Relaxed structures: Nb3Pt

In Nb3Pt, a fraction x of the Pt atoms was replaced by Ir. Every composition used one cell of 8 atoms with 2 of these sites, and the atoms and the lattice relaxed.

Nb6IrPt (Pm-3), relaxed in PBEsol (VASP):
{"group": "Pm-3", "cell": {"a": 5.117}, "sites": [["Ir", "1a", 0, 0, 0], ["Nb", "6f", 0, 0.5, 0.2483], ["Pt", "1b", 0.5, 0.5, 0.5]]}

Nb6IrPt (Pm-3), relaxed in LDA (Quantum ESPRESSO):
{"group": "Pm-3", "cell": {"a": 5.088}, "sites": [["Ir", "1a", 0, 0, 0], ["Nb", "6f", 0, 0.5, 0.2481], ["Pt", "1b", 0.5, 0.5, 0.5]]}
